Relaxed structures: TiFe2In

Films of TiFe2In with (110) faces were cut to different thicknesses. Each has the bulk's composition, and bare surfaces. The in-plane lattice was held at the bulk's, and all atoms relaxed.

TiFe2In (P4/mmm), spin-polarized, relaxed in PBEsol:
{"group": "P4/mmm", "cell": {"a": 3.004, "c": 5.994}, "sites": [["Fe", "2h", 0.5, 0.5, 0.2754], ["In", "1a", 0, 0, 0], ["Ti", "1b", 0, 0, 0.5]]}

The (110) surface of TiFe2In (P4/mmm), 4.2 Å film, spin-polarized, relaxed in PBEsol (doubtful):
8
Lattice="5.9941 0 0 0 4.2487 0 0 0 15.1244" pbc="T T F"
In 0 2.124 6.051
Ti 2.997 2.124 6.339
Fe 1.641 0 6.887
Fe 4.353 0 6.887
Fe 1.641 2.124 8.237
Fe 4.353 2.124 8.237
Ti 2.997 0 8.786
In 0 0 9.074

The (110) surface of TiFe2In (P4/mmm), 6.4 Å film, spin-polarized, relaxed in PBEsol (doubtful):
12
Lattice="5.9941 0 0 0 4.2487 0 0 0 17.2487" pbc="T T F"
In 0 2.124 6.141
Ti 2.997 2.124 6.476
Fe 1.69 0 6.606
Fe 4.305 0 6.606
In 0 0 8.624
Ti 2.997 0 8.624
Fe 1.668 2.124 8.624
Fe 4.326 2.124 8.624
Fe 1.69 0 10.642
Fe 4.305 0 10.642
Ti 2.997 2.124 10.773
In 0 2.124 11.108

The (110) surface of TiFe2In (P4/mmm), 8.5 Å film, spin-polarized, relaxed in PBEsol (doubtful):
16
Lattice="5.9941 0 0 0 4.2487 0 0 0 19.3731" pbc="T T F"
In 0 2.124 6.016
Ti 2.997 2.124 6.347
Fe 1.669 0 6.692
Fe 4.326 0 6.692
Fe 1.652 2.124 8.319
Fe 4.343 2.124 8.319
In 0 0 8.721
Ti 2.997 0 8.661
In 0 2.124 10.652
Ti 2.997 2.124 10.712
Fe 1.652 0 11.054
Fe 4.343 0 11.054
Fe 1.669 2.124 12.681
Fe 4.326 2.124 12.681
Ti 2.997 0 13.026
In 0 0 13.357
